Relaxed structures: Cs4Au2AsSb

One point defect at a time was put into Cs4Au2AsSb: As-on-Sb antisite; Au-on-Sb antisite. The perfect cell has 32 atoms. Its lattice was held, and the atoms relaxed.

Cs4Au2AsSb (Amm2), relaxed in HSE06:
{"group": "Amm2", "cell": {"a": 7.089, "b": 11.479, "c": 7.959}, "sites": [["As", "2b", 0.5, 0, 0.9151], ["Au", "4c", 0.2686, 0, 0.6796], ["Cs", "4d", 0, 0.1644, 0.9991], ["Cs", "4e", 0.5, 0.1708, 0.3275], ["Sb", "2a", 0, 0, 0.4445]]}

A neutral As-on-Sb antisite in Cs4Au2AsSb (Amm2), 32-atom cell, relaxed in HSE06:
{"group": "Amm2", "cell": {"a": 11.479, "b": 14.179, "c": 15.919}, "sites": [["As", "2a", 0, 0, 0.2871], ["As", "4d", 0, 0.2323, 0.0491], ["As", "4e", 0.5, 0.2485, 0.7915], ["Au", "4d", 0, 0.1187, 0.1705], ["Au", "4d", 0, 0.1401, 0.6558], ["Au", "4e", 0.5, 0.1335, 0.9099], ["Au", "4e", 0.5, 0.1347, 0.4081], ["Cs", "4c", 0.1636, 0, 0.4996], ["Cs", "4c", 0.1641, 0, 0.9965], ["Cs", "4c", 0.329, 0, 0.2501], ["Cs", "4c", 0.3363, 0, 0.7486], ["Cs", "8f", 0.1697, 0.2499, 0.336], ["Cs", "8f", 0.3295, 0.2486, 0.0858], ["Sb", "2a", 0, 0, 0.7686], ["Sb", "2b", 0.5, 0, 0.0282], ["Sb", "2b", 0.5, 0, 0.5252]]}

A neutral As-on-Sb antisite in Cs4Au2AsSb (Amm2), 32-atom cell, relaxed in PBEsol:
{"group": "Amm2", "cell": {"a": 11.26, "b": 13.701, "c": 15.628}, "sites": [["As", "2a", 0, 0, 0.2908], ["As", "4d", 0, 0.2313, 0.0441], ["As", "4e", 0.5, 0.2492, 0.2865], ["Au", "4d", 0, 0.1185, 0.1699], ["Au", "4d", 0, 0.1422, 0.6563], ["Au", "4e", 0.5, 0.1355, 0.4098], ["Au", "4e", 0.5, 0.1368, 0.9098], ["Cs", "4c", 0.1633, 0, 0.502], ["Cs", "4c", 0.1646, 0, 0.996], ["Cs", "4c", 0.3291, 0, 0.2503], ["Cs", "4c", 0.3365, 0, 0.751], ["Cs", "8f", 0.17, 0.2488, 0.3353], ["Cs", "8f", 0.3288, 0.2485, 0.085], ["Sb", "2a", 0, 0, 0.7719], ["Sb", "2b", 0.5, 0, 0.0298], ["Sb", "2b", 0.5, 0, 0.5306]]}

A neutral As-on-Sb antisite in Cs4Au2AsSb (Amm2), 32-atom cell, relaxed in r2SCAN:
{"group": "Amm2", "cell": {"a": 11.435, "b": 14.045, "c": 15.827}, "sites": [["As", "2a", 0, 0, 0.2875], ["As", "4d", 0, 0.2332, 0.0471], ["As", "4e", 0.5, 0.2499, 0.2897], ["Au", "4d", 0, 0.1194, 0.1698], ["Au", "4d", 0, 0.14, 0.6562], ["Au", "4e", 0.5, 0.1344, 0.4089], ["Au", "4e", 0.5, 0.1351, 0.9096], ["Cs", "4c", 0.1631, 0, 0.5013], ["Cs", "4c", 0.164, 0, 0.9974], ["Cs", "4c", 0.3293, 0, 0.2507], ["Cs", "4c", 0.3366, 0, 0.7511], ["Cs", "8f", 0.1698, 0.2489, 0.3348], ["Cs", "8f", 0.3292, 0.249, 0.0846], ["Sb", "2a", 0, 0, 0.7708], ["Sb", "2b", 0.5, 0, 0.0283], ["Sb", "2b", 0.5, 0, 0.528]]}

A neutral Au-on-Sb antisite in Cs4Au2AsSb (Amm2), 32-atom cell, relaxed in HSE06:
{"group": "Amm2", "cell": {"a": 11.479, "b": 14.179, "c": 15.919}, "sites": [["As", "4d", 0, 0.2197, 0.5368], ["As", "4e", 0.5, 0.2466, 0.7929], ["Au", "2a", 0, 0, 0.2345], ["Au", "4d", 0, 0.1162, 0.6645], ["Au", "4d", 0, 0.1687, 0.16], ["Au", "4e", 0.5, 0.1334, 0.9131], ["Au", "4e", 0.5, 0.1344, 0.4073], ["Cs", "4c", 0.1608, 0, 0.0194], ["Cs", "4c", 0.1651, 0, 0.4864], ["Cs", "4c", 0.3266, 0, 0.2514], ["Cs", "4c", 0.3334, 0, 0.7514], ["Cs", "8f", 0.1698, 0.2408, 0.8388], ["Cs", "8f", 0.3284, 0.2443, 0.5864], ["Sb", "2a", 0, 0, 0.797], ["Sb", "2b", 0.5, 0, 0.0319], ["Sb", "2b", 0.5, 0, 0.525]]}

A neutral Au-on-Sb antisite in Cs4Au2AsSb (Amm2), 32-atom cell, relaxed in PBEsol:
{"group": "Amm2", "cell": {"a": 11.26, "b": 13.701, "c": 15.628}, "sites": [["As", "4d", 0, 0.2197, 0.5352], ["As", "4e", 0.5, 0.2493, 0.7866], ["Au", "2a", 0, 0, 0.2409], ["Au", "4d", 0, 0.112, 0.6641], ["Au", "4d", 0, 0.1709, 0.1634], ["Au", "4e", 0.5, 0.1349, 0.4079], ["Au", "4e", 0.5, 0.1369, 0.9117], ["Cs", "4c", 0.1599, 0, 0.0236], ["Cs", "4c", 0.1653, 0, 0.4814], ["Cs", "4c", 0.3259, 0, 0.2513], ["Cs", "4c", 0.3327, 0, 0.7525], ["Cs", "8f", 0.1708, 0.2417, 0.8386], ["Cs", "8f", 0.3282, 0.2441, 0.585], ["Sb", "2a", 0, 0, 0.8038], ["Sb", "2b", 0.5, 0, 0.0319], ["Sb", "2b", 0.5, 0, 0.5296]]}

A neutral Au-on-Sb antisite in Cs4Au2AsSb (Amm2), 32-atom cell, relaxed in r2SCAN:
{"group": "Amm2", "cell": {"a": 11.435, "b": 14.045, "c": 15.827}, "sites": [["As", "4d", 0, 0.2237, 0.5365], ["As", "4e", 0.5, 0.2479, 0.7902], ["Au", "2a", 0, 0, 0.2412], ["Au", "4d", 0, 0.1175, 0.6638], ["Au", "4d", 0, 0.1671, 0.1632], ["Au", "4e", 0.5, 0.1344, 0.4073], ["Au", "4e", 0.5, 0.1346, 0.9121], ["Cs", "4c", 0.1602, 0, 0.0213], ["Cs", "4c", 0.1638, 0, 0.4842], ["Cs", "4c", 0.3254, 0, 0.2527], ["Cs", "4c", 0.3336, 0, 0.7524], ["Cs", "8f", 0.1709, 0.2412, 0.8381], ["Cs", "8f", 0.3283, 0.2447, 0.5849], ["Sb", "2a", 0, 0, 0.797], ["Sb", "2b", 0.5, 0, 0.0315], ["Sb", "2b", 0.5, 0, 0.5266]]}
